Relaxed structures: CrPtTe4

Hydrostatic pressure was applied to CrPtTe4. The atoms and the lattice relaxed at each pressure.

CrPtTe4 (P2/m), at 2 GPa, spin-polarized, relaxed in rev-vdW-DF2 (VASP):
{"group": "P2/m", "cell": {"a": 5.472, "b": 3.96, "c": 6.805, "beta": 90.25}, "sites": [["Cr", "1f", 0, 0.5, 0.5], ["Pt", "1a", 0, 0, 0], ["Te", "2m", 0.2664, 0, 0.662], ["Te", "2n", 0.2596, 0.5, 0.1679]]}

CrPtTe4 (P2/m), at 4 GPa, spin-polarized, relaxed in rev-vdW-DF2 (VASP):
{"group": "P2/m", "cell": {"a": 5.395, "b": 3.931, "c": 6.755, "beta": 90.3}, "sites": [["Cr", "1f", 0, 0.5, 0.5], ["Pt", "1a", 0, 0, 0], ["Te", "2m", 0.2697, 0, 0.6614], ["Te", "2n", 0.2639, 0.5, 0.1687]]}

CrPtTe4 (P2/m), at 8 GPa, spin-polarized, relaxed in rev-vdW-DF2 (VASP):
{"group": "P2/m", "cell": {"a": 5.29, "b": 3.879, "c": 6.664, "beta": 90.36}, "sites": [["Cr", "1f", 0, 0.5, 0.5], ["Pt", "1a", 0, 0, 0], ["Te", "2m", 0.2741, 0, 0.6604], ["Te", "2n", 0.2703, 0.5, 0.17]]}
